Relaxed structures: BaSrGa8

A uniaxial stress strained BaSrGa8 along [100]. Positive strain is tensile. Indices refer to the conventional cell of the ordered crystal (C2/m). On the tetragonal axes of the simpler crystal in which Sr and Ba aren't told apart, [100] is of the type <101>. The atoms and the rest of the lattice relaxed, so that the only stress is the imposed one.

BaSrGa8 (C2/m), relaxed in RPBE (SIESTA):
{"group": "C2/m", "cell": {"a": 11.937, "b": 4.678, "c": 9.225, "beta": 112.7}, "sites": [["Ba", "2c", 0, 0, 0.5], ["Ga", "4i", 0.1162, 0.5, 0.8127], ["Ga", "4i", 0.1232, 0.5, 0.3082], ["Ga", "4i", 0.2466, 0, 0.8775], ["Ga", "4i", 0.2492, 0.5, 0.6292], ["Sr", "2a", 0, 0, 0]]}

BaSrGa8 (C2/m), -2% uniaxial strain along [100], relaxed in PBE (GPAW):
{"group": "C2/m", "cell": {"a": 11.513, "b": 4.668, "c": 9.057, "beta": 112.17}, "sites": [["Ba", "2c", 0, 0, 0.5], ["Ga", "4i", 0.1168, 0.5, 0.8098], ["Ga", "4i", 0.1242, 0.5, 0.3053], ["Ga", "4i", 0.2452, 0, 0.8803], ["Ga", "4i", 0.2494, 0, 0.3734], ["Sr", "2a", 0, 0, 0]]}

BaSrGa8 (C2/m), -1% uniaxial strain along [100], relaxed in PBE (GPAW):
{"group": "C2/m", "cell": {"a": 11.631, "b": 4.654, "c": 9.041, "beta": 112.33}, "sites": [["Ba", "2c", 0, 0, 0.5], ["Ga", "4i", 0.1164, 0.5, 0.811], ["Ga", "4i", 0.1238, 0.5, 0.3065], ["Ga", "4i", 0.2451, 0, 0.8788], ["Ga", "4i", 0.2495, 0, 0.3716], ["Sr", "2a", 0, 0, 0]]}

BaSrGa8 (C2/m), +1% uniaxial strain along [100], relaxed in PBE (GPAW):
{"group": "C2/m", "cell": {"a": 11.866, "b": 4.614, "c": 9.028, "beta": 112.7}, "sites": [["Ba", "2c", 0, 0, 0.5], ["Ga", "4i", 0.1156, 0.5, 0.8138], ["Ga", "4i", 0.1229, 0.5, 0.3091], ["Ga", "4i", 0.2455, 0, 0.8757], ["Ga", "4i", 0.2499, 0.5, 0.6317], ["Sr", "2a", 0, 0, 0]]}

BaSrGa8 (C2/m), +2% uniaxial strain along [100], relaxed in PBE (GPAW):
{"group": "C2/m", "cell": {"a": 11.983, "b": 4.579, "c": 9.05, "beta": 113.01}, "sites": [["Ba", "2c", 0, 0, 0.5], ["Ga", "4i", 0.1153, 0.5, 0.816], ["Ga", "4i", 0.1225, 0.5, 0.3114], ["Ga", "4i", 0.2464, 0, 0.8735], ["Ga", "4i", 0.2491, 0.5, 0.6333], ["Sr", "2a", 0, 0, 0]]}

BaSrGa8 (C2/m), +2% uniaxial strain along [100], relaxed in RPBE (SIESTA):
{"group": "C2/m", "cell": {"a": 12.177, "b": 4.634, "c": 9.236, "beta": 113.18}, "sites": [["Ba", "2c", 0, 0, 0.5], ["Ga", "4i", 0.116, 0.5, 0.8155], ["Ga", "4i", 0.1224, 0.5, 0.3107], ["Ga", "4i", 0.2475, 0, 0.8741], ["Ga", "4i", 0.2483, 0.5, 0.6322], ["Sr", "2a", 0, 0, 0]]}

BaSrGa8 (C2/m), +2% uniaxial strain along [100], other dimensions held, relaxed in PBE (GPAW):
{"group": "C2/m", "cell": {"a": 11.983, "b": 4.638, "c": 9.057, "beta": 112.9}, "sites": [["Ba", "2c", 0, 0, 0.5], ["Ga", "4i", 0.1157, 0.5, 0.8154], ["Ga", "4i", 0.123, 0.5, 0.3108], ["Ga", "4i", 0.2454, 0, 0.8741], ["Ga", "4i", 0.2499, 0.5, 0.6333], ["Sr", "2a", 0, 0, 0]]}
